Relaxed structures: GaAl3P2As2

In GaAl3P2As2, every Ga atom was replaced by B or In. Each began in the structure of GaAl3P2As2, and the atoms and the lattice relaxed within its symmetry.

GaAl3P2As2 (Cmm2), relaxed in HSE06 (VASP):
{"group": "Cmm2", "cell": {"a": 7.878, "b": 7.879, "c": 5.573}, "sites": [["Al", "2a", 0, 0, 0.4905], ["Al", "4c", 0.25, 0.25, 0.0085], ["As", "4d", 0.249, 0, 0.7504], ["Ga", "2b", 0, 0.5, 0.4927], ["P", "4e", 0, 0.25, 0.2494]]}

GaAl3P2As2 (Cmm2), relaxed in PBEsol (VASP):
{"group": "Cmm2", "cell": {"a": 7.874, "b": 7.875, "c": 5.571}, "sites": [["Al", "2a", 0, 0, 0.5102], ["Al", "4c", 0.25, 0.25, 0.991], ["As", "4e", 0, 0.2492, 0.2501], ["Ga", "2b", 0, 0.5, 0.5074], ["P", "4d", 0.2493, 0.5, 0.7501]]}

GaAl3P2As2 (Cmm2), relaxed in LDA (GPAW):
{"group": "Cmm2", "cell": {"a": 7.824, "b": 7.828, "c": 5.536}, "sites": [["Al", "2a", 0, 0, 0.4899], ["Al", "4c", 0.25, 0.25, 0.0085], ["As", "4d", 0.2486, 0, 0.7506], ["Ga", "2b", 0, 0.5, 0.4937], ["P", "4e", 0, 0.2499, 0.2492]]}

GaAl3P2As2 (Cmm2), relaxed in MS1 (VASP):
{"group": "Cmm2", "cell": {"a": 7.902, "b": 7.91, "c": 5.603}, "sites": [["Al", "2a", 0, 0, 0.4905], ["Al", "4c", 0.25, 0.25, 0.0088], ["As", "4d", 0.2493, 0, 0.7504], ["Ga", "2b", 0, 0.5, 0.4922], ["P", "4e", 0, 0.2497, 0.2494]]}

BAl3P2As2 (Cmm2), relaxed in PBEsol (VASP):
{"group": "Cmm2", "cell": {"a": 7.537, "b": 7.596, "c": 5.352}, "sites": [["Al", "2a", 0, 0, 0.509], ["Al", "4c", 0.25, 0.25, 0.9895], ["As", "4e", 0, 0.2721, 0.2739], ["B", "2b", 0, 0.5, 0.511], ["P", "4d", 0.2246, 0.5, 0.7266]]}

BAl3P2As2 (Cmm2), relaxed in LDA (GPAW):
{"group": "Cmm2", "cell": {"a": 7.486, "b": 7.54, "c": 5.314}, "sites": [["Al", "2a", 0, 0, 0.5088], ["Al", "4c", 0.25, 0.25, 0.9899], ["As", "4e", 0, 0.2721, 0.2739], ["B", "2b", 0, 0.5, 0.5105], ["P", "4d", 0.2245, 0.5, 0.7265]]}

BAl3P2As2 (Cmm2), relaxed in MS1 (VASP):
{"group": "Cmm2", "cell": {"a": 7.565, "b": 7.624, "c": 5.375}, "sites": [["Al", "2a", 0, 0, 0.5077], ["Al", "4c", 0.25, 0.25, 0.9897], ["As", "4e", 0, 0.2715, 0.2728], ["B", "2b", 0, 0.5, 0.5118], ["P", "4d", 0.2262, 0.5, 0.7278]]}

InAl3P2As2 (Cmm2), relaxed in HSE06 (VASP):
{"group": "Cmm2", "cell": {"a": 8.011, "b": 8.033, "c": 5.675}, "sites": [["Al", "2a", 0, 0, 0.49], ["Al", "4c", 0.25, 0.25, 0.0081], ["As", "4d", 0.239, 0, 0.7607], ["In", "2b", 0, 0.5, 0.493], ["P", "4e", 0, 0.2397, 0.2396]]}

InAl3P2As2 (Cmm2), relaxed in PBEsol (VASP):
{"group": "Cmm2", "cell": {"a": 8.006, "b": 8.03, "c": 5.672}, "sites": [["Al", "2a", 0, 0, 0.4891], ["Al", "4c", 0.25, 0.25, 0.0085], ["As", "4d", 0.2388, 0, 0.7607], ["In", "2b", 0, 0.5, 0.4931], ["P", "4e", 0, 0.24, 0.2397]]}

InAl3P2As2 (Cmm2), relaxed in LDA (GPAW):
{"group": "Cmm2", "cell": {"a": 7.943, "b": 7.965, "c": 5.627}, "sites": [["Al", "2a", 0, 0, 0.4897], ["Al", "4c", 0.25, 0.25, 0.0082], ["As", "4d", 0.2392, 0, 0.7603], ["In", "2b", 0, 0.5, 0.4932], ["P", "4e", 0, 0.2404, 0.2401]]}

InAl3P2As2 (Cmm2), relaxed in MS1 (VASP):
{"group": "Cmm2", "cell": {"a": 8.038, "b": 8.067, "c": 5.699}, "sites": [["Al", "2a", 0, 0, 0.4879], ["Al", "4c", 0.25, 0.25, 0.0083], ["As", "4d", 0.2384, 0, 0.7606], ["In", "2b", 0, 0.5, 0.4956], ["P", "4e", 0, 0.2401, 0.2394]]}

InAl3P2As2 (Cmm2), held on the lattice of GaAl3P2As2, relaxed in HSE06 (VASP):
{"group": "Cmm2", "cell": {"a": 7.878, "b": 7.879, "c": 5.573}, "sites": [["Al", "2a", 0, 0, 0.4897], ["Al", "4c", 0.25, 0.25, 0.0085], ["As", "4d", 0.2384, 0, 0.7609], ["In", "2b", 0, 0.5, 0.4934], ["P", "4e", 0, 0.2396, 0.2391]]}

InAl3P2As2 (Cmm2), held on the lattice of GaAl3P2As2, relaxed in PBEsol (VASP):
{"group": "Cmm2", "cell": {"a": 7.874, "b": 7.875, "c": 5.571}, "sites": [["Al", "2a", 0, 0, 0.5116], ["Al", "4c", 0.25, 0.25, 0.9911], ["As", "4e", 0, 0.238, 0.2392], ["In", "2b", 0, 0.5, 0.506], ["P", "4d", 0.2401, 0, 0.7609]]}

InAl3P2As2 (Cmm2), held on the lattice of GaAl3P2As2, relaxed in r2SCAN (VASP):
{"group": "Cmm2", "cell": {"a": 7.875, "b": 7.877, "c": 5.572}, "sites": [["Al", "2a", 0, 0, 0.4897], ["Al", "4c", 0.25, 0.25, 0.0084], ["As", "4d", 0.2381, 0, 0.7612], ["In", "2b", 0, 0.5, 0.4935], ["P", "4e", 0, 0.2394, 0.2388]]}

InAl3P2As2 (Cmm2), held on the lattice of GaAl3P2As2, relaxed in LDA (GPAW):
{"group": "Cmm2", "cell": {"a": 7.824, "b": 7.828, "c": 5.536}, "sites": [["Al", "2a", 0, 0, 0.4892], ["Al", "4c", 0.25, 0.25, 0.0085], ["As", "4d", 0.2386, 0, 0.7604], ["In", "2b", 0, 0.5, 0.4937], ["P", "4e", 0, 0.2403, 0.2396]]}

InAl3P2As2 (Cmm2), held on the lattice of GaAl3P2As2, relaxed in MS1 (VASP):
{"group": "Cmm2", "cell": {"a": 7.903, "b": 7.91, "c": 5.603}, "sites": [["Al", "2a", 0, 0, 0.4881], ["Al", "4c", 0.25, 0.25, 0.0087], ["As", "4d", 0.238, 0, 0.7607], ["In", "2b", 0, 0.5, 0.4953], ["P", "4e", 0, 0.2399, 0.2389]]}
